Relaxed structures: ScCu2GaO4

Hydrostatic pressure was applied to ScCu2GaO4. The atoms and the lattice relaxed at each pressure.

ScCu2GaO4 (P-3m1), relaxed in PBE (GPAW):
{"group": "P-3m1", "cell": {"a": 3.136, "c": 11.573}, "sites": [["Cu", "2d", "1/3", "2/3", 0.2525], ["Ga", "1b", 0, 0, 0.5], ["O", "2d", "1/3", "2/3", 0.0918], ["O", "2d", "1/3", "2/3", 0.4146], ["Sc", "1a", 0, 0, 0]]}

ScCu2GaO4 (P-3m1), at 3 GPa, relaxed in PBEsol (VASP):
{"group": "P-3m1", "cell": {"a": 3.065, "c": 11.367}, "sites": [["Cu", "2d", "1/3", "2/3", 0.2534], ["Ga", "1b", 0, 0, 0.5], ["O", "2d", "1/3", "2/3", 0.094], ["O", "2d", "1/3", "2/3", 0.4146], ["Sc", "1a", 0, 0, 0]]}

ScCu2GaO4 (P-3m1), at 3 GPa, relaxed in PBE (GPAW):
{"group": "P-3m1", "cell": {"a": 3.107, "c": 11.543}, "sites": [["Cu", "2d", "1/3", "2/3", 0.2525], ["Ga", "1b", 0, 0, 0.5], ["O", "2d", "1/3", "2/3", 0.0923], ["O", "2d", "1/3", "2/3", 0.4143], ["Sc", "1a", 0, 0, 0]]}

ScCu2GaO4 (P-3m1), at 3 GPa, relaxed in r2SCAN (our DFT code):
{"group": "P-3m1", "cell": {"a": 3.066, "c": 11.384}, "sites": [["Cu", "2d", "1/3", "2/3", 0.2539], ["Ga", "1b", 0, 0, 0.5], ["O", "2d", "1/3", "2/3", 0.0942], ["O", "2d", "1/3", "2/3", 0.4152], ["Sc", "1a", 0, 0, 0]]}

ScCu2GaO4 (P-3m1), at 6 GPa, relaxed in PBEsol (VASP):
{"group": "P-3m1", "cell": {"a": 3.039, "c": 11.346}, "sites": [["Cu", "2d", "1/3", "2/3", 0.2536], ["Ga", "1b", 0, 0, 0.5], ["O", "2d", "1/3", "2/3", 0.0945], ["O", "2d", "1/3", "2/3", 0.4144], ["Sc", "1a", 0, 0, 0]]}

ScCu2GaO4 (P-3m1), at 6 GPa, relaxed in PBE (GPAW):
{"group": "P-3m1", "cell": {"a": 3.081, "c": 11.517}, "sites": [["Cu", "2d", "1/3", "2/3", 0.2526], ["Ga", "1b", 0, 0, 0.5], ["O", "2d", "1/3", "2/3", 0.0927], ["O", "2d", "1/3", "2/3", 0.4139], ["Sc", "1a", 0, 0, 0]]}

ScCu2GaO4 (P-3m1), at 6 GPa, relaxed in r2SCAN (our DFT code):
{"group": "P-3m1", "cell": {"a": 3.042, "c": 11.36}, "sites": [["Cu", "2d", "1/3", "2/3", 0.254], ["Ga", "1b", 0, 0, 0.5], ["O", "2d", "1/3", "2/3", 0.0946], ["O", "2d", "1/3", "2/3", 0.415], ["Sc", "1a", 0, 0, 0]]}

ScCu2GaO4 (P-3m1), at 12 GPa, relaxed in PBEsol (VASP):
{"group": "P-3m1", "cell": {"a": 2.994, "c": 11.31}, "sites": [["Cu", "2d", "1/3", "2/3", 0.2538], ["Ga", "1b", 0, 0, 0.5], ["O", "2d", "1/3", "2/3", 0.0954], ["O", "2d", "1/3", "2/3", 0.4139], ["Sc", "1a", 0, 0, 0]]}

ScCu2GaO4 (P-3m1), at 12 GPa, relaxed in PBE (GPAW):
{"group": "P-3m1", "cell": {"a": 3.034, "c": 11.473}, "sites": [["Cu", "2d", "1/3", "2/3", 0.2527], ["Ga", "1b", 0, 0, 0.5], ["O", "2d", "1/3", "2/3", 0.0935], ["O", "2d", "1/3", "2/3", 0.4133], ["Sc", "1a", 0, 0, 0]]}

ScCu2GaO4 (P-3m1), at 12 GPa, relaxed in r2SCAN (our DFT code):
{"group": "P-3m1", "cell": {"a": 2.998, "c": 11.319}, "sites": [["Cu", "2d", "1/3", "2/3", 0.2542], ["Ga", "1b", 0, 0, 0.5], ["O", "2d", "1/3", "2/3", 0.0955], ["O", "2d", "1/3", "2/3", 0.4145], ["Sc", "1a", 0, 0, 0]]}
